Relaxed structures: CaBiO3

Films of CaBiO3 with (010) faces were cut to different thicknesses. Each has the bulk's composition, and bare surfaces. Indices refer to the conventional cell of the ordered crystal (P21/c). The in-plane lattice was held at the bulk's, and all atoms relaxed.

CaBiO3 (P21/c), relaxed in HSE06:
{"group": "P2_1/c", "cell": {"a": 5.739, "b": 5.992, "c": 10.083, "beta": 124.47}, "sites": [["Bi", "2a", 0, 0, 0], ["Bi", "2d", 0.5, 0, 0.5], ["Ca", "4e", 0.229, 0.5545, 0.2444], ["O", "4e", 0.1427, 0.6802, 0.9405], ["O", "4e", 0.2478, 0.2099, 0.9229], ["O", "4e", 0.395, 0.5674, 0.7662]]}

CaBiO3 (P21/c), relaxed in PBEsol:
{"group": "P2_1/c", "cell": {"a": 5.733, "b": 5.998, "c": 10.064, "beta": 124.43}, "sites": [["Bi", "2a", 0, 0, 0], ["Bi", "2d", 0.5, 0, 0.5], ["Ca", "4e", 0.2279, 0.5565, 0.2447], ["O", "4e", 0.1366, 0.6815, 0.9373], ["O", "4e", 0.2434, 0.2076, 0.9201], ["O", "4e", 0.3985, 0.5707, 0.7641]]}

CaBiO3 (P21/c), relaxed in r2SCAN:
{"group": "P2_1/c", "cell": {"a": 5.744, "b": 6.014, "c": 10.082, "beta": 124.41}, "sites": [["Bi", "2a", 0, 0, 0], ["Bi", "2d", 0.5, 0, 0.5], ["Ca", "4e", 0.228, 0.5566, 0.2445], ["O", "4e", 0.1396, 0.6808, 0.9392], ["O", "4e", 0.2457, 0.2087, 0.9213], ["O", "4e", 0.3972, 0.5692, 0.765]]}

CaBiO3 (P21/c), relaxed in r2SCAN+D3(BJ):
{"group": "P2_1/c", "cell": {"a": 5.721, "b": 5.999, "c": 10.036, "beta": 124.41}, "sites": [["Bi", "2a", 0, 0, 0], ["Bi", "2d", 0.5, 0, 0.5], ["Ca", "4e", 0.2281, 0.5577, 0.245], ["O", "4e", 0.1384, 0.6805, 0.9386], ["O", "4e", 0.2466, 0.208, 0.9214], ["O", "4e", 0.3981, 0.5694, 0.7648]]}

The (010) surface of CaBiO3 (P21/c), 6.0 Å film, relaxed in HSE06:
20
Lattice="5.7394 0.0037 0 -0.039 8.3126 0 0 0 18.4896" pbc="T T F"
O 3.045 6.293 6.666
O 3.517 2.278 7.196
O 0.771 4.344 7.337
Ca 4.107 0.025 7.534
Ca 4.235 4.449 7.723
Bi 1.574 2.194 7.838
Bi 1.499 6.187 7.952
O 1.978 8.171 8.424
O 5.212 6.55 8.588
O 5.434 1.092 9.13
O 2.545 5.247 9.359
O 2.362 2.392 9.902
O 4.867 4.017 10.066
Bi 4.388 2.033 10.538
Bi 4.424 6.352 10.651
Ca 1.385 0.29 10.767
Ca 1.218 4.18 10.956
O 3.66 0.19 11.153
O 0.628 6.432 11.293
O 0.195 2.135 11.824

The (010) surface of CaBiO3 (P21/c), 6.0 Å film, relaxed in PBEsol:
20
Lattice="5.733 0.0004 0 -0.0437 8.3008 0 0 0 18.4896" pbc="T T F"
O 3.047 6.295 6.665
O 3.534 2.274 7.246
O 0.762 4.307 7.342
Ca 4.088 0.032 7.524
Ca 4.22 4.445 7.708
Bi 1.551 2.2 7.87
Bi 1.491 6.184 7.971
O 5.154 6.543 8.539
O 2.006 8.177 8.48
O 5.459 1.05 9.122
O 2.57 5.2 9.368
O 2.31 2.392 9.95
O 4.895 4.027 10.009
Bi 4.379 2.033 10.519
Bi 4.396 6.351 10.619
Ca 1.376 0.295 10.782
Ca 1.2 4.182 10.965
O 3.65 0.156 11.148
O 0.646 6.424 11.243
O 0.203 2.144 11.825

The (010) surface of CaBiO3 (P21/c), 6.0 Å film, relaxed in r2SCAN:
20
Lattice="5.7436 -0.0012 0 -0.046 8.3174 0 0 0 18.4896" pbc="T T F"
O 3.048 6.304 6.66
O 3.529 2.277 7.221
O 0.768 4.326 7.34
Ca 4.113 0.026 7.525
Ca 4.226 4.451 7.715
Bi 1.556 2.192 7.835
Bi 1.491 6.197 7.96
O 1.997 8.183 8.462
O 5.177 6.55 8.582
O 5.456 1.075 9.129
O 2.561 5.234 9.36
O 2.328 2.392 9.908
O 4.891 4.024 10.027
Bi 4.385 2.037 10.53
Bi 4.405 6.35 10.655
Ca 1.377 0.293 10.775
Ca 1.218 4.185 10.964
O 3.662 0.167 11.149
O 0.634 6.436 11.268
O 0.199 2.146 11.83

The (010) surface of CaBiO3 (P21/c), 6.0 Å film, relaxed in r2SCAN+D3(BJ):
20
Lattice="5.7204 -0.0013 0 -0.046 8.2806 0 0 0 18.4896" pbc="T T F"
O 3.036 6.282 6.653
O 3.517 2.265 7.218
O 0.763 4.307 7.326
Ca 4.103 0.027 7.519
Ca 4.206 4.431 7.706
Bi 1.543 2.176 7.834
Bi 1.482 6.171 7.957
O 1.996 8.15 8.471
O 5.152 6.522 8.585
O 5.434 1.064 9.136
O 2.551 5.205 9.354
O 2.315 2.382 9.905
O 4.88 4.009 10.019
Bi 4.365 2.03 10.533
Bi 4.38 6.316 10.655
Ca 1.369 0.291 10.784
Ca 1.219 4.168 10.971
O 3.646 0.166 11.163
O 0.634 6.406 11.271
O 0.199 2.143 11.837

The (010) surface of CaBiO3 (P21/c), 9.0 Å film, relaxed in HSE06:
30
Lattice="5.7394 0.0037 0 -0.039 8.3126 0 0 0 21.4888" pbc="T T F"
O 3.289 6.073 6.859
O 3.65 2.217 6.982
O 0.961 4.247 7.378
Ca 4.284 0.017 7.606
Bi 1.711 2.104 7.591
Ca 4.458 4.252 7.809
Bi 1.612 6.125 7.944
O 2.053 8.161 8.217
O 5.434 6.544 8.606
O 5.34 1.189 9.271
O 2.421 2.344 9.582
O 2.387 5.556 9.711
O 4.991 4.005 10.162
Ca 1.411 0.265 10.463
Bi 4.295 2.081 10.744
Bi 4.275 6.237 10.744
Ca 1.439 3.893 11.026
O 3.598 0.157 11.327
O 0.424 6.915 11.777
O 0.43 1.814 11.907
O 3.249 2.973 12.218
O 3.117 5.931 12.883
O 0.758 4.309 13.272
Bi 1.199 6.346 13.545
Ca 4.092 8.223 13.68
Bi 1.139 2.054 13.898
Ca 4.306 4.145 13.883
O 1.85 8.224 14.111
O 4.939 1.945 14.507
O 5.262 6.402 14.629

The (010) surface of CaBiO3 (P21/c), 9.0 Å film, relaxed in PBEsol:
30
Lattice="5.733 0.0004 0 -0.0437 8.3008 0 0 0 21.4888" pbc="T T F"
O 3.321 6.08 6.872
O 3.646 2.218 7.008
O 0.903 4.23 7.343
Ca 4.262 0.022 7.616
Bi 1.677 2.106 7.605
Ca 4.415 4.251 7.842
Bi 1.589 6.119 7.919
O 2.04 8.177 8.221
O 5.392 6.552 8.657
O 5.363 1.19 9.239
O 2.392 2.349 9.612
O 2.39 5.514 9.693
O 5.002 4.013 10.165
Ca 1.401 0.25 10.451
Bi 4.289 2.076 10.744
Bi 4.267 6.226 10.744
Ca 1.444 3.901 11.037
O 3.576 0.138 11.324
O 0.411 6.937 11.796
O 0.452 1.802 11.877
O 3.215 2.961 12.249
O 3.142 5.9 12.832
O 0.761 4.274 13.268
Bi 1.212 6.333 13.57
Ca 4.119 8.201 13.647
Bi 1.167 2.044 13.883
Ca 4.316 4.129 13.873
O 1.898 8.221 14.146
O 4.932 1.933 14.481
O 5.213 6.372 14.617

The (010) surface of CaBiO3 (P21/c), 9.0 Å film, relaxed in r2SCAN:
30
Lattice="5.7436 -0.0012 0 -0.046 8.3174 0 0 0 21.4888" pbc="T T F"
O 3.32 6.089 6.855
O 3.655 2.22 6.989
O 0.936 4.242 7.358
Ca 4.292 0.015 7.594
Bi 1.697 2.103 7.586
Ca 4.437 4.254 7.83
Bi 1.603 6.134 7.915
O 2.057 8.182 8.22
O 5.424 6.558 8.644
O 5.356 1.184 9.255
O 2.406 2.352 9.587
O 2.395 5.541 9.687
O 5.005 4.011 10.16
Ca 1.405 0.249 10.457
Bi 4.296 2.078 10.744
Bi 4.273 6.237 10.744
Ca 1.444 3.91 11.032
O 3.587 0.146 11.329
O 0.408 6.934 11.802
O 0.443 1.806 11.901
O 3.236 2.973 12.234
O 3.122 5.916 12.845
O 0.745 4.293 13.269
Bi 1.2 6.342 13.574
Ca 4.109 8.22 13.659
Bi 1.151 2.055 13.903
Ca 4.3 4.142 13.895
O 1.867 8.233 14.131
O 4.938 1.937 14.5
O 5.226 6.386 14.634

The (010) surface of CaBiO3 (P21/c), 9.0 Å film, relaxed in r2SCAN+D3(BJ):
30
Lattice="5.7204 -0.0013 0 -0.046 8.2806 0 0 0 21.4888" pbc="T T F"
O 3.306 6.063 6.85
O 3.634 2.208 6.988
O 0.917 4.221 7.355
Ca 4.277 0.017 7.592
Bi 1.676 2.088 7.588
Ca 4.403 4.231 7.845
Bi 1.591 6.107 7.912
O 2.051 8.147 8.228
O 5.399 6.535 8.657
O 5.339 1.185 9.251
O 2.397 2.349 9.585
O 2.387 5.51 9.678
O 4.988 3.996 10.165
Ca 1.397 0.242 10.456
Bi 4.279 2.069 10.744
Bi 4.256 6.21 10.744
Ca 1.44 3.897 11.033
O 3.57 0.143 11.324
O 0.404 6.911 11.811
O 0.44 1.791 11.904
O 3.219 2.954 12.238
O 3.113 5.884 12.832
O 0.74 4.273 13.261
Bi 1.2 6.314 13.577
Ca 4.108 8.188 13.644
Bi 1.161 2.052 13.901
Ca 4.28 4.122 13.897
O 1.874 8.199 14.134
O 4.923 1.931 14.501
O 5.206 6.356 14.639

The (010) surface of CaBiO3 (P21/c), 12.0 Å film, relaxed in HSE06:
40
Lattice="5.7394 0.0037 0 -0.039 8.3126 0 0 0 24.4881" pbc="T T F"
O 3.312 5.978 6.782
O 3.819 2.234 6.994
O 5.642 6.486 7.382
Ca 4.354 8.297 7.427
Bi 1.87 2.066 7.548
Ca 4.693 4.304 7.58
Bi 1.753 6.211 7.935
O 1.285 4.166 8.046
O 2.19 8.237 8.13
O 4.975 0.595 9.526
O 2.251 2.136 9.625
O 4.716 3.8 9.84
O 1.925 6.201 9.999
Ca 1.247 0.171 10.533
Ca 1.204 4.006 10.539
Bi 4.09 2.064 10.698
Bi 4.053 6.71 11.006
O 3.314 0.292 11.662
O 0.23 1.953 11.732
O 2.971 3.101 12.143
O 0.082 7.256 12.345
O 0.425 4.446 12.826
O 3.08 6.111 12.756
Bi 1.203 2.552 13.482
Bi 1.2 6.218 13.79
Ca 4.054 8.165 13.949
Ca 4.097 4.329 13.955
O 4.814 2.047 14.489
O 1.827 7.955 14.648
O 5.101 6.294 14.863
O 2.085 4.749 14.962
O 4.175 0.011 16.442
O 5.079 4.082 16.358
Bi 4.642 2.056 16.553
Ca 1.843 0.146 16.908
Bi 4.72 6.225 16.94
O 2.792 2.328 17.106
Ca 1.503 4.139 17.061
O 0.93 6.389 17.494
O 0.462 1.82 17.706

The (010) surface of CaBiO3 (P21/c), 12.0 Å film, relaxed in PBEsol:
40
Lattice="5.733 0.0004 0 -0.0437 8.3008 0 0 0 24.4881" pbc="T T F"
O 3.323 5.976 6.794
O 3.847 2.22 7.013
O 5.587 6.463 7.423
Ca 4.334 8.282 7.456
Bi 1.869 2.056 7.552
Ca 4.671 4.289 7.619
Bi 1.738 6.194 7.959
O 1.246 4.136 8.053
O 2.197 8.229 8.203
O 4.981 0.553 9.535
O 2.234 2.148 9.644
O 4.706 3.841 9.865
O 1.903 6.175 10.049
Ca 1.259 0.17 10.544
Ca 1.203 3.991 10.574
Bi 4.092 2.064 10.724
Bi 4.066 6.69 10.959
O 3.295 0.291 11.683
O 0.268 1.956 11.721
O 2.96 3.137 12.167
O 0.071 7.287 12.321
O 0.407 4.441 12.805
O 3.113 6.107 12.767
Bi 1.221 2.539 13.529
Bi 1.204 6.214 13.765
Ca 4.104 4.32 13.944
Ca 4.047 8.142 13.914
O 4.792 2.025 14.439
O 1.818 7.992 14.624
O 5.079 6.299 14.844
O 2.092 4.703 14.954
O 5.086 4.079 16.285
O 4.09 8.287 16.436
Bi 4.626 2.043 16.529
Ca 1.826 0.138 16.87
Bi 4.714 6.207 16.936
Ca 1.49 4.132 17.032
O 2.743 2.312 17.065
O 0.959 6.371 17.475
O 0.479 1.825 17.694

The (010) surface of CaBiO3 (P21/c), 12.0 Å film, relaxed in r2SCAN:
40
Lattice="5.7436 -0.0012 0 -0.046 8.3174 0 0 0 24.4881" pbc="T T F"
O 3.305 5.984 6.762
O 3.806 2.238 6.999
Ca 4.344 8.316 7.426
O 5.604 6.487 7.46
Bi 1.844 2.054 7.556
Ca 4.671 4.302 7.601
O 1.259 4.15 8.045
Bi 1.745 6.205 7.951
O 2.208 8.234 8.193
O 5.024 0.638 9.488
O 2.244 2.151 9.634
O 4.71 3.849 9.875
O 1.921 6.176 10.035
Ca 1.257 0.159 10.537
Ca 1.208 3.998 10.579
Bi 4.101 2.066 10.704
Bi 4.062 6.673 10.967
O 3.327 0.273 11.643
O 0.257 1.942 11.74
O 2.974 3.106 12.163
O 0.08 7.265 12.325
O 3.106 6.101 12.748
O 0.432 4.433 12.845
Bi 1.214 2.514 13.521
Bi 1.206 6.226 13.784
Ca 4.057 8.157 13.909
Ca 4.106 4.317 13.951
O 4.815 2.017 14.454
O 1.816 8.009 14.613
O 5.092 6.31 14.854
O 2.129 4.797 15
O 5.102 4.074 16.295
O 4.108 8.308 16.443
Bi 4.64 2.046 16.537
Ca 1.822 0.144 16.887
Bi 4.692 6.212 16.932
O 2.756 2.329 17.029
Ca 1.496 4.158 17.062
O 0.911 6.397 17.489
O 0.456 1.826 17.726

The (010) surface of CaBiO3 (P21/c), 12.0 Å film, relaxed in r2SCAN+D3(BJ):
40
Lattice="5.7204 -0.0013 0 -0.046 8.2806 0 0 0 24.4881" pbc="T T F"
O 3.27 5.948 6.754
O 3.764 2.239 7.008
Ca 4.373 0.019 7.432
O 5.56 6.464 7.527
Bi 1.808 2.035 7.58
Ca 4.632 4.283 7.636
Bi 1.733 6.17 7.971
O 1.235 4.123 8.061
O 2.214 8.188 8.23
O 5.043 0.694 9.463
O 2.238 2.145 9.649
O 4.679 3.876 9.919
O 1.923 6.133 10.051
Ca 1.264 0.153 10.547
Ca 1.211 3.976 10.612
Bi 4.094 2.061 10.714
Bi 4.058 6.607 10.946
O 3.335 0.259 11.623
O 0.269 1.921 11.761
O 2.972 3.076 12.18
O 0.088 7.217 12.308
O 3.106 6.06 12.727
O 0.451 4.4 12.865
Bi 1.22 2.468 13.542
Bi 1.211 6.202 13.775
Ca 4.101 4.292 13.941
Ca 4.048 8.116 13.876
O 4.806 1.992 14.437
O 1.796 8.017 14.569
O 5.075 6.285 14.839
O 2.16 4.835 15.025
O 5.098 4.047 16.258
O 4.072 8.263 16.427
Bi 4.617 2.029 16.518
Ca 1.795 0.143 16.853
Bi 4.645 6.175 16.908
O 2.723 2.325 16.961
Ca 1.49 4.16 17.056
O 0.88 6.38 17.48
O 0.433 1.809 17.734
